Relaxed structures: HfTiSi2

The amount of W in HfTiSi2 was varied, by putting it in place of one Hf atom in cells of 32 and 16 atoms. In each cell the atoms and the lattice relaxed.

W substituting for Hf in HfTiSi2 (P21/m), 12.5% W, relaxed in PBEsol (VASP):
32
Lattice="-5.0284 0 -6.5859 5.121 0 -6.6562 -5.0747 -7.3564 0.0352" pbc="T T T"
Ti -1.812 -2.764 -11.089
Si -4.254 -6.437 -10.146
Si -5.766 -4.59 -9.65
Si -0.692 -0.927 -9.685
Si -0.694 -4.63 -9.644
Ti 1.955 -0.921 -8.785
Ti -3.12 -4.596 -8.75
Ti -3.119 -0.925 -8.734
Hf -5.679 -6.437 -7.757
W -0.599 -6.437 -7.782
Hf -0.59 -2.759 -7.781
Hf -5.665 -2.758 -7.745
Si -3.161 -6.437 -6.958
Si 1.896 -2.749 -6.96
Si -8.323 -6.437 -6.928
Si -3.178 -2.768 -6.925
Si -1.784 -4.621 -6.311
Si -1.801 -0.91 -6.277
Si 3.291 -0.896 -6.347
Si -6.875 -4.608 -6.242
Hf 0.684 -4.601 -5.466
Hf 0.704 -0.893 -5.451
Hf -4.371 -4.624 -5.416
Hf -4.39 -0.917 -5.431
Ti -1.854 -6.437 -4.469
Ti -1.858 -2.753 -4.468
Ti -6.961 -6.437 -4.412
Si 0.786 -2.745 -3.558
Si -4.291 -6.437 -3.484
Si -4.289 -2.772 -3.523
Si -0.74 -0.887 -3.023
Ti -3.165 -4.593 -2.113

W substituting for Hf in HfTiSi2 (P21/m), 25% W, relaxed in PBEsol (VASP):
16
Lattice="-5.0492 -3.6746 0.0255 5.0492 -3.6746 -0.0255 -0.0336 3.6746 6.5693" pbc="T T T"
Si -1.828 -4.607 0.306
Si 3.222 -4.579 0.281
Hf 0.647 -4.579 1.152
Hf 0.647 -0.933 1.152
Ti -1.912 -2.756 2.129
Ti 3.164 -2.756 2.122
Si 0.72 0.919 3.039
Si 0.741 -2.756 3.073
Si -0.775 -4.558 3.568
Si -0.775 -0.954 3.568
Ti 1.857 -0.903 4.432
Ti -3.192 -0.934 4.458
W -0.665 -2.756 5.422
Hf -0.665 0.919 5.418
Si -3.292 0.919 6.218
Si 1.836 0.919 6.218
